Relaxed structures: CaSnO3

In CaSnO3, one Sn atom in 8 was replaced by Fe, Nb or Ta. All runs used one cell of 40 atoms, in which the atoms and the lattice relaxed.

CaSnO3 (Pnma), relaxed in r2SCAN:
{"group": "Pnma", "cell": {"a": 5.684, "b": 7.894, "c": 5.513}, "sites": [["Ca", "4c", 0.0534, 0.25, 0.4858], ["O", "4c", 0.0386, 0.75, 0.1036], ["O", "8d", 0.2013, 0.5543, 0.6979], ["Sn", "4a", 0, 0, 0]]}

Fe substituting for Sn in CaSnO3 (Pnma), 1 in 8, spin-polarized, relaxed in r2SCAN:
{"group": "P-1", "cell": {"a": 7.865, "b": 7.925, "c": 9.54, "alpha": 113.33, "beta": 113.62, "gamma": 91.83}, "sites": [["Ca", "2i", 0.1455, 0.6, 0.7561], ["Ca", "2i", 0.1518, 0.1014, 0.7523], ["Ca", "2i", 0.3261, 0.3814, 0.2377], ["Ca", "2i", 0.3472, 0.911, 0.2439], ["Fe", "1a", 0, 0, 0], ["O", "2i", 0.024, 0.2204, 0.5478], ["O", "2i", 0.0241, 0.7266, 0.952], ["O", "2i", 0.0867, 0.0625, 0.2322], ["O", "2i", 0.1714, 0.4716, 0.4433], ["O", "2i", 0.1986, 0.6592, 0.2511], ["O", "2i", 0.2208, 0.4207, 0.9424], ["O", "2i", 0.2644, 0.0673, 0.0432], ["O", "2i", 0.3074, 0.844, 0.75], ["O", "2i", 0.3253, 0.0282, 0.5463], ["O", "2i", 0.4109, 0.4526, 0.7504], ["O", "2i", 0.4694, 0.2668, 0.4363], ["O", "2i", 0.4781, 0.7764, 0.0547], ["Sn", "1c", 0, 0.5, 0], ["Sn", "1d", 0.5, 0, 0], ["Sn", "1e", 0.5, 0.5, 0], ["Sn", "2i", 0.2516, 0.7507, 0.4995], ["Sn", "2i", 0.2534, 0.2552, 0.5022]]}

Fe substituting for Sn in CaSnO3 (Pnma), 1 in 8, spin-polarized, relaxed in PBEsol:
{"group": "P-1", "cell": {"a": 7.859, "b": 7.921, "c": 9.525, "alpha": 113.26, "beta": 113.6, "gamma": 91.95}, "sites": [["Ca", "2i", 0.146, 0.5994, 0.757], ["Ca", "2i", 0.1522, 0.0998, 0.7523], ["Ca", "2i", 0.3231, 0.3795, 0.2357], ["Ca", "2i", 0.346, 0.9127, 0.2434], ["Fe", "1a", 0, 0, 0], ["O", "2i", 0.0248, 0.7268, 0.951], ["O", "2i", 0.025, 0.2192, 0.5498], ["O", "2i", 0.0857, 0.0606, 0.2304], ["O", "2i", 0.1688, 0.4698, 0.44], ["O", "2i", 0.2034, 0.6596, 0.2511], ["O", "2i", 0.2193, 0.4176, 0.9396], ["O", "2i", 0.2643, 0.0683, 0.0436], ["O", "2i", 0.3031, 0.8433, 0.7497], ["O", "2i", 0.3281, 0.0292, 0.548], ["O", "2i", 0.4118, 0.4579, 0.7506], ["O", "2i", 0.4674, 0.2652, 0.4321], ["O", "2i", 0.4777, 0.7774, 0.0574], ["Sn", "1c", 0, 0.5, 0], ["Sn", "1d", 0.5, 0, 0], ["Sn", "1e", 0.5, 0.5, 0], ["Sn", "2i", 0.2518, 0.7506, 0.4993], ["Sn", "2i", 0.2541, 0.2557, 0.5029]]}

Nb substituting for Sn in CaSnO3 (Pnma), 1 in 8, relaxed in r2SCAN:
{"group": "P-1", "cell": {"a": 7.945, "b": 7.95, "c": 9.655, "alpha": 113.45, "beta": 113.4, "gamma": 91.89}, "sites": [["Ca", "2i", 0.0896, 0.6402, 0.7444], ["Ca", "2i", 0.1034, 0.1579, 0.7468], ["Ca", "2i", 0.3945, 0.3407, 0.2493], ["Ca", "2i", 0.4093, 0.8541, 0.2493], ["Nb", "1a", 0, 0, 0], ["O", "2i", 0.0269, 0.3259, 0.549], ["O", "2i", 0.0538, 0.0889, 0.2416], ["O", "2i", 0.0731, 0.2684, 0.0498], ["O", "2i", 0.1573, 0.6956, 0.2485], ["O", "2i", 0.2219, 0.5216, 0.943], ["O", "2i", 0.2239, 0.0251, 0.5514], ["O", "2i", 0.2679, 0.9792, 0.0534], ["O", "2i", 0.2699, 0.4723, 0.4411], ["O", "2i", 0.3439, 0.8029, 0.7524], ["O", "2i", 0.4213, 0.2175, 0.9425], ["O", "2i", 0.4487, 0.4081, 0.7504], ["O", "2i", 0.469, 0.1703, 0.4411], ["Sn", "1c", 0, 0.5, 0], ["Sn", "1d", 0.5, 0, 0], ["Sn", "1e", 0.5, 0.5, 0], ["Sn", "2i", 0.2511, 0.7506, 0.5004], ["Sn", "2i", 0.2515, 0.2505, 0.4999]]}

Nb substituting for Sn in CaSnO3 (Pnma), 1 in 8, relaxed in PBEsol:
{"group": "P-1", "cell": {"a": 7.938, "b": 7.945, "c": 9.644, "alpha": 113.45, "beta": 113.36, "gamma": 91.93}, "sites": [["Ca", "2i", 0.0879, 0.6406, 0.7438], ["Ca", "2i", 0.1023, 0.158, 0.7465], ["Ca", "2i", 0.3936, 0.3391, 0.2482], ["Ca", "2i", 0.4096, 0.854, 0.2485], ["Nb", "1a", 0, 0, 0], ["O", "2i", 0.0278, 0.3282, 0.5504], ["O", "2i", 0.0516, 0.088, 0.2404], ["O", "2i", 0.0739, 0.2676, 0.0503], ["O", "2i", 0.1578, 0.6993, 0.2483], ["O", "2i", 0.2201, 0.5213, 0.94], ["O", "2i", 0.2232, 0.0259, 0.5531], ["O", "2i", 0.2669, 0.9796, 0.0546], ["O", "2i", 0.2689, 0.4706, 0.4376], ["O", "2i", 0.3436, 0.7989, 0.7526], ["O", "2i", 0.4188, 0.2158, 0.9396], ["O", "2i", 0.4535, 0.4086, 0.7505], ["O", "2i", 0.4674, 0.1679, 0.4379], ["Sn", "1c", 0, 0.5, 0], ["Sn", "1d", 0.5, 0, 0], ["Sn", "1e", 0.5, 0.5, 0], ["Sn", "2i", 0.2513, 0.7504, 0.5004], ["Sn", "2i", 0.252, 0.2508, 0.5002]]}

Ta substituting for Sn in CaSnO3 (Pnma), 1 in 8, relaxed in r2SCAN:
{"group": "P-1", "cell": {"a": 7.948, "b": 7.954, "c": 9.662, "alpha": 113.46, "beta": 113.41, "gamma": 91.87}, "sites": [["Ca", "2i", 0.0898, 0.6395, 0.7436], ["Ca", "2i", 0.1034, 0.1582, 0.7461], ["Ca", "2i", 0.3952, 0.3417, 0.2498], ["Ca", "2i", 0.4097, 0.8541, 0.2495], ["O", "2i", 0.0267, 0.3256, 0.5483], ["O", "2i", 0.0532, 0.0882, 0.2405], ["O", "2i", 0.073, 0.2674, 0.0497], ["O", "2i", 0.1575, 0.6953, 0.2481], ["O", "2i", 0.2211, 0.5209, 0.9423], ["O", "2i", 0.2234, 0.0248, 0.5506], ["O", "2i", 0.2662, 0.9793, 0.0534], ["O", "2i", 0.27, 0.472, 0.4409], ["O", "2i", 0.3444, 0.803, 0.7525], ["O", "2i", 0.4215, 0.2171, 0.942], ["O", "2i", 0.4484, 0.4079, 0.7502], ["O", "2i", 0.4687, 0.1699, 0.4408], ["Sn", "1c", 0, 0.5, 0], ["Sn", "1d", 0.5, 0, 0], ["Sn", "1e", 0.5, 0.5, 0], ["Sn", "2i", 0.2513, 0.7505, 0.5004], ["Sn", "2i", 0.2514, 0.2502, 0.4994], ["Ta", "1a", 0, 0, 0]]}

Ta substituting for Sn in CaSnO3 (Pnma), 1 in 8, relaxed in PBEsol:
{"group": "P-1", "cell": {"a": 7.939, "b": 7.947, "c": 9.649, "alpha": 113.44, "beta": 113.38, "gamma": 91.91}, "sites": [["Ca", "2i", 0.0883, 0.64, 0.7434], ["Ca", "2i", 0.1025, 0.1584, 0.7462], ["Ca", "2i", 0.3943, 0.34, 0.2488], ["Ca", "2i", 0.4101, 0.8541, 0.2488], ["O", "2i", 0.0277, 0.328, 0.5501], ["O", "2i", 0.051, 0.0877, 0.2401], ["O", "2i", 0.074, 0.2675, 0.0507], ["O", "2i", 0.158, 0.6991, 0.2482], ["O", "2i", 0.2198, 0.5208, 0.9396], ["O", "2i", 0.2231, 0.0257, 0.5527], ["O", "2i", 0.2664, 0.9796, 0.0549], ["O", "2i", 0.2691, 0.4706, 0.4378], ["O", "2i", 0.3439, 0.799, 0.7525], ["O", "2i", 0.4192, 0.2158, 0.9395], ["O", "2i", 0.453, 0.4084, 0.7503], ["O", "2i", 0.4674, 0.1678, 0.438], ["Sn", "1c", 0, 0.5, 0], ["Sn", "1d", 0.5, 0, 0], ["Sn", "1e", 0.5, 0.5, 0], ["Sn", "2i", 0.2514, 0.7504, 0.5003], ["Sn", "2i", 0.2517, 0.2504, 0.4997], ["Ta", "1a", 0, 0, 0]]}
